Relaxed structures: CsKRb2Li4Te4

In CsKRb2Li4Te4, every Li atom was replaced by Na or Ag. Each began in the structure of CsKRb2Li4Te4, and the atoms and the lattice relaxed within its symmetry.

CsKRb2Na4Te4 (I4mm), relaxed in PBEsol:
{"group": "I4mm", "cell": {"a": 7.243, "c": 16.735}, "sites": [["Cs", "2a", 0, 0, 0.5069], ["K", "2a", 0, 0, 0.9982], ["Na", "8c", 0.2478, 0.2478, 0.3295], ["Rb", "4b", 0, 0.5, 0.1564], ["Te", "2a", 0, 0, 0.2167], ["Te", "2a", 0, 0, 0.7272], ["Te", "4b", 0, 0.5, 0.4368]]}

CsKRb2Na4Te4 (I4mm), relaxed in r2SCAN+D4:
{"group": "I4mm", "cell": {"a": 7.319, "c": 16.743}, "sites": [["Cs", "2a", 0, 0, 0.5074], ["K", "2a", 0, 0, 0.9967], ["Na", "8c", 0.2475, 0.2475, 0.3295], ["Rb", "4b", 0, 0.5, 0.1569], ["Te", "2a", 0, 0, 0.2174], ["Te", "2a", 0, 0, 0.7298], ["Te", "4b", 0, 0.5, 0.4351]]}

CsKRb2Ag4Te4 (I4mm), relaxed in PBEsol:
{"group": "I4mm", "cell": {"a": 6.805, "c": 16.357}, "sites": [["Ag", "8c", 0.2264, 0.2264, 0.33], ["Cs", "2a", 0, 0, 0.5135], ["K", "2a", 0, 0, 0.9727], ["Rb", "4b", 0, 0.5, 0.1645], ["Te", "2a", 0, 0, 0.2165], ["Te", "2a", 0, 0, 0.7469], ["Te", "4b", 0, 0.5, 0.4274]]}

CsKRb2Ag4Te4 (I4mm), relaxed in r2SCAN+D4:
{"group": "I4mm", "cell": {"a": 6.906, "c": 16.405}, "sites": [["Ag", "8c", 0.2262, 0.2262, 0.3299], ["Cs", "2a", 0, 0, 0.5152], ["K", "2a", 0, 0, 0.9729], ["Rb", "4b", 0, 0.5, 0.1638], ["Te", "2a", 0, 0, 0.2142], ["Te", "2a", 0, 0, 0.7461], ["Te", "4b", 0, 0.5, 0.4288]]}
